Crystal record: W3MoC4 (Cmm2)

The starting structure is that of WC (P-6m2), with 1/4 of the W replaced by Mo in one ordered arrangement.

How was it computed?
r2SCAN: meta-GGA DFT (our DFT code), gave the structure
PBEsol: plane-wave DFT (our DFT code), relaxed for itself

Computing times, on virtual CPUs of a shared AMD EPYC server
Method | k-points | One run
r2SCAN (our DFT code) | 9×9×7 | 84 s on 1 CPU
PBEsol (our DFT code) | 9×9×7 | 46 s on 1 CPU
revTPSS (VASP) | 9×9×7 | not given
mBEEF (VASP) | 9×9×7 | not given
HSE06 (our DFT code) | 7×7×6 | 1.9 min on 2 CPUs
PBEsol+DMFT (w2dynamics) | 10×10×8 | not given
One run is the wall time to compute the 8-atom cell from scratch, at fixed geometry with those k-points, plus any analysis of its bands, orbitals and charges, which differs between methods. DMFT's k-points and times are for primitive cells, which can have fewer atoms, and one run covers its bands and all the iterations of its loop.

The formation energy's elemental references include diamond-cubic C. The resistivity is only the part that phonons cause in a perfect, ordered crystal, by the Boltzmann equation with harmonic phonons and no thermal expansion. In tests, half of 74 compounds measured 1.1 to 2 times r2SCAN's value, or 1.2 to 2.1 times PBEsol's, in part from their defects. A quarter measured more, carbides often several times as much, and a few about a third less than was computed. Spin-orbit coupling is left out, and can matter with W: in tests with Ta, W, Re, Ir and Pt, leaving it out put the resistivity 4 to 36% low. The mean over directions is the inverse of the mean conductivity, and is near a polycrystal's value.

Where are the atoms?
{"space_group": "Cmm2 (No. 35)", "abc_angstrom": [5.663, 5.821, 5.046], "angles": [90, 90, 90], "sites": [["C", "4c", 0.25, 0.25, 0.8324], ["C", "4d", 0.2506, 0, 0.3341], ["Mo", "2a", 0, 0, 0.0003], ["W", "2b", 0, 0.5, 0.9992], ["W", "4e", 0, 0.2498, 0.5004]]}

What does the calculation predict?
Method | Formation energy (eV/atom) | Volume per atom (Å³) | Resistivity from phonons at 300 K (mean over directions), in μΩ cm | Bulk modulus (GPa)
r2SCAN | −0.229 | 10.40 | 12.2 | n/a
PBEsol | −0.243 | 10.25 | 10.5 | 400

It has no band gap in r2SCAN, and the states at the Fermi level are mainly W d and C p. It has none in HSE06 either. mBEEF in the program VASP disagrees on the formation energy, giving −0.098 eV/atom. Dynamical mean-field theory (PBEsol+DMFT in w2dynamics; U = 3.2 eV and J = 0.53 eV on Mo d) describes the paramagnet at 600 K. Such results depend on U and J. The paramagnet is a Fermi liquid. It has a mass enhancement of 1.0 and no large unscreened d moment.

What is known of its stability?
At 0 K, r2SCAN finds no imaginary vibration in a supercell of 144 atoms.